Tetragonal MgLu2Zn from first principles

MgLu2Zn was modelled from MgLa2Zn (P4/mmm) by replacing La by Lu.

The DFT code relaxed the cell in PBEsol, with the DFT code's soft PAW datasets, plane waves to 420 eV, Gaussian smearing of 0.1 eV. A copy was also relaxed with the hybrid HSE06.

Computing times, on virtual CPUs of a shared AMD EPYC server
Method | k-points | One run
PBEsol | 10×10×5 | 24 s on 1 CPU
r2SCAN | 10×10×5 | 32 s on 1 CPU
HSE06 | 8×8×4 | 57 s on 2 CPUs
One run is the wall time to compute the 4-atom cell from scratch, at fixed geometry with those k-points, plus any analysis of its bands, orbitals and charges, which differs between methods.

The plasma energy is the unscreened one, from the bands' slopes on the Fermi surface, which was sampled on a fine grid of its own, and not on the k-mesh. It is not the plasmon's energy, which is shifted by transitions between bands. Among metals that have been measured, Drude fits to optical data mostly come within 10% of such values for simple and noble metals. They are up to about 40% lower for transition metals and their compounds, and lower still for strongly correlated ones. The mean over directions is a root mean square. The resistivity is only the part that phonons cause in a perfect, ordered crystal, by the Boltzmann equation with harmonic phonons and no thermal expansion. In tests, half of 74 compounds measured 1.1 to 2 times r2SCAN's value, or 1.2 to 2.1 times PBEsol's, in part from their defects. A quarter measured more, carbides often several times as much, and a few about a third less than was computed. The mean over directions is the inverse of the mean conductivity, and is near a polycrystal's value. HSE06 tends to make a metal's bands too wide and its moments too large, so a GGA is often nearer to measurement.

The crystal is tetragonal (P4/mmm). Its primitive cell in extended XYZ format, in Å:
4
Lattice="3.467 0 0 0 3.467 0 0 0 7.5134" pbc="T T T"
Mg 1.733 1.733 0
Zn 1.733 1.733 3.757
Lu 0 0 2.095
Lu 0 0 5.419

Property | PBEsol | HSE06
Formation energy (eV/atom) | −0.172 | −0.221
Volume per atom (Å³) | 22.58 | 24.06
Resistivity from phonons at 300 K (mean over directions), in μΩ cm | 46.2 | n/a
Drude plasma energy (mean over directions), in eV | 3.55 | n/a

It has no band gap in PBEsol, and the states at the Fermi level are mainly Lu d. It has none in HSE06 either. r2SCAN in a DFT program disagrees on the resistivity from phonons at 300 K (mean over directions), giving 29.4 μΩ cm.

At 0 K, PBEsol finds no imaginary vibration in a supercell of 128 atoms.